Crystal record: LaLu2AlO6 (P3m1)

This crystal was modelled from LaY2ScO6 (P3m1; itself made from La2O3 by substitution) by replacing Y by Lu, then replacing Sc by Al.

We optimised the atoms and lattice with plane-wave PBE in VASP, keeping the symmetry. We then ran LAK (VASP) on the result. For comparison we relaxed it with the machine-learned potential MACE-MPA-0.

Computing times, on virtual CPUs of a shared server
Method | k-points | One run
PBE (VASP) | 11×11×3 | 2.4 min on 2 CPUs
LAK (VASP) | 11×11×3 | 9.1 min on 2 CPUs
MACE-MPA-0 | n/a | under 1 s on 1 CPU
One run is the wall time to compute the 10-atom cell from scratch, at fixed geometry with those k-points, plus any analysis of its bands, orbitals and charges, which differs between methods.

A machine-learned potential finds that this structure, once disturbed, distorts and gains at least 201 meV per atom. PBE (VASP): With the Lu_3 pseudopotential, Lu's bonds to O and F come out up to about 1% shorter than in all-electron runs with the same functional, and volumes up to 4% smaller.

Property | PBE | MACE-MPA-0 | LAK
Band gap (eV) | 2.94 | n/a | 3.70
Formation energy (eV/atom) | −3.157 | −3.303 | n/a
Volume per atom (Å³) | 12.91 | 12.79 | n/a
Harmonic-mean electron mass (m_e) | 0.486 | n/a | 0.523

In PBE the gap is indirect; the valence edge is mainly O p; the conduction edge is mainly Al s, O s and O p.

At 0 K, MACE-MPA-0 finds it unstable, with imaginary vibration at the zone centre (down to 105i cm⁻¹).

The crystal is trigonal (P3m1). Its primitive cell in POSCAR format:
LaLu2AlO6
1.0
3.5855 0 0
-1.7927 3.1051 0
0 0 11.598
O Al Lu La
6 1 2 1
Direct
0 0 0.1777
0.6667 0.3333 0.3331
0.3333 0.6667 0.998
0 0 0.64
0.6667 0.3333 0.7888
0.3333 0.6667 0.4986
0.6667 0.3333 0.6299
0 0 0.404
0.6667 0.3333 0.149
0 0 0.8808

La has 7 O at 2.33 to 2.79 Å; Al has 4 O at 1.84 to 2.07 Å.